Crystal record: SrNiV3O8 (R-3m)

The starting structure is that of SrNi4O8 (R-3m), with the Ni on one of its sites replaced by V.

VASP relaxed the atoms and the lattice in PBE+U, with PBE PAW potentials (O, V_pv, Ni_pv, Sr_sv), a 520 eV cutoff, Gaussian smearing of 0.05 eV, U = 3.25 eV on V d, U = 6.2 eV on Ni d and 5×5×5 k-points along the computed cell's own vectors. r2SCAN was run once at that geometry, with no U, from the same starting spins. The spins are collinear and spin–orbit coupling is left out, so no moment has an orbital part. An atom's moment is the part within a sphere round it, so the atoms' moments needn't add up to the cell's. In a test, such moments on V to Ni lay typically 0.2 to 0.4 μB from measured ordered moments. In a test, a search of spin orders like the one below ended with antiparallel spins for three in four known antiferromagnets, and with parallel ones for seven in eight ferromagnets.

Computing times, on virtual CPUs of a shared Intel Xeon server
Method | k-points | Work | Runs | Total CPU time
PBE+U (VASP) | 5×5×5 | 1 cell of 13 atoms, relaxed | 12 | 19 h
r2SCAN (VASP) | 5×5×5 | 1 cell of 13 atoms, fixed geometry | 1 | 44 min
A total includes any relaxation, mostly from another method's geometry, and further runs for band edges, spin states, other properties or references, whose cells and meshes can differ.

The PBE+U formation energy is against the pure elements, each relaxed by the same method but with no U on V or Ni. It includes the fitted corrections of Wang et al. (2021) that the Materials Project uses: −0.687 eV for each O, −1.700 eV for each V and −2.541 eV for each Ni. In a test on known compounds, such values lay typically 0.05 eV per atom from measured enthalpies, and over 0.18 in one case of ten. It doesn't show whether the crystal is stable against other compounds.

The crystal is trigonal, R-3m (No. 166, hexagonal axes), with a = 5.914 Å, c = 18.296 Å. These and the sites are of the conventional cell, and the computed one has 13 atoms.

Element | Site | Position | Spin moment in PBE+U (μB) | Spin moment in r2SCAN (μB)
O | 6c | 0, 0, 0.2772 | −0.01 | −0.06
O | 18h | 0.1779, 0.3557, 0.0576 | 0.01 | 0.01
V | 9e | 0, 1/2, 0 | 1.03 | 1.08
Ni | 3a | 0, 0, 0 | 1.77 | 1.62
Sr | 3b | 0, 0, 1/2 | 0.01 | 0.01

Property | Method and value
Net spin moment of the 13-atom cell | PBE+U gives 5.00 μB, r2SCAN gives 5.00 μB
Formation energy | PBE+U gives −2.411 eV/atom
Volume | PBE+U gives 14.21 Å³ per atom

In PBE+U the state given has parallel spins, and a gap at the computed k-points. Its spins started with sizes of 3 μB on V and 1 μB on Ni. The crystal was first relaxed from a start with parallel spins, and two other patterns of signs were then tried at that geometry. The first state is the one given. The nearest other had antiparallel spins that don't cancel, with a net moment of 1.00 μB for this cell, and lay 8 meV per atom of Ni or V above it. So small a difference leaves the true order open. The relaxation kept the symmetry of the atoms and their starting spins. Any distortions of under 0.02 Å were then averaged out.